Relaxed structures: CoNi2Si6

Shear strain was applied to CoNi2Si6 between [1-100] and [0001]. The strain is the decrease of the right angle between them, in hundredths of a radian. Indices refer to the conventional cell of the ordered crystal (P-3m1). On the cubic axes of the simpler crystal in which Co and Ni aren't told apart, [0001] is of the type <111> and [1-100] is of the type <211>. Only the atoms relaxed in the strained cells.

CoNi2Si6 (P-3m1), +2.25% shear strain between [1-100] and [0001], relaxed in PBE (GPAW):
{"group": "C2/m", "cell": {"a": 6.601, "b": 3.811, "c": 9.433, "beta": 91.29}, "sites": [["Co", "2a", 0, 0, 0], ["Ni", "4i", 0.1672, 0.5, 0.3342], ["Si", "4i", 0.0005, 0, 0.7566], ["Si", "4i", 0.165, 0.5, 0.5832], ["Si", "4i", 0.168, 0.5, 0.08]]}

CoNi2Si6 (P-3m1), +4.5% shear strain between [1-100] and [0001], relaxed in PBE (GPAW):
{"group": "C2/m", "cell": {"a": 6.602, "b": 3.811, "c": 9.435, "beta": 92.58}, "sites": [["Co", "2a", 0, 0, 0], ["Ni", "4i", 0.1679, 0.5, 0.3342], ["Si", "4i", 0.0007, 0, 0.7564], ["Si", "4i", 0.1634, 0.5, 0.5834], ["Si", "4i", 0.1693, 0.5, 0.0798]]}

CoNi2Si6 (P-3m1), +6.75% shear strain between [1-100] and [0001], relaxed in PBE (GPAW):
{"group": "C2/m", "cell": {"a": 6.604, "b": 3.811, "c": 9.438, "beta": 93.87}, "sites": [["Co", "2a", 0, 0, 0], ["Ni", "4i", 0.1687, 0.5, 0.3341], ["Si", "4i", 0.0009, 0, 0.7561], ["Si", "4i", 0.1616, 0.5, 0.5838], ["Si", "4i", 0.1707, 0.5, 0.0795]]}
